Ta2W2Mo (I4mm)

The starting structure is that of W (Im-3m), with 2/5 of the W replaced by Ta and 1/5 of the W replaced by Mo in one ordered arrangement.

Structure relaxed by PBE in the program Quantum ESPRESSO. Relaxed separately: the machine-learned potential PET-MAD-S 1.6.

Computing times, on virtual CPUs of a shared server
Method | k-points | One run
PBE (Quantum ESPRESSO) | 12×12×12 | 1.7 min on 8 CPUs
PET-MAD-S 1.6 | n/a | under 1 s on 1 CPU
One run is the wall time to compute the 5-atom cell from scratch, at fixed geometry with those k-points, plus any analysis of its bands, orbitals and charges, which differs between methods.

The density of states is a broadened average over interpolated bands, and can be 20% or more from the value at the Fermi level itself.

data_Ta2W2Mo
_symmetry_space_group_name_H-M 'I4mm'
_symmetry_Int_Tables_number 107
_cell_length_a 3.219
_cell_length_b 3.219
_cell_length_c 16.162
_cell_angle_alpha 90
_cell_angle_beta 90
_cell_angle_gamma 90
loop_
_atom_site_label
_atom_site_fract_x
_atom_site_fract_y
_atom_site_fract_z
Mo1 0 0 0.3972
Ta1 0 0 0.9997
Ta2 0 0 0.1996
W1 0 0 0.6001
W2 0 0 0.8034

At 0 K, PBE in the program VASP finds no imaginary vibration at the zone centre.

Property | PBE | PET-MAD-S 1.6
Formation energy (eV/atom) | −0.130 | −0.101
Volume per atom (Å³) | 16.75 | 16.63
Bulk modulus (GPa) | n/a | 187
Density of states at E_F (states/eV per atom) | 0.51 | n/a
Shear modulus (GPa) | n/a | 78
Debye temperature from elasticity (K) | n/a | 283
Highest phonon at Γ (cm⁻¹) | n/a | 213

It has no band gap in PBE. The force field EAM disagrees on the shear modulus, giving 107 GPa.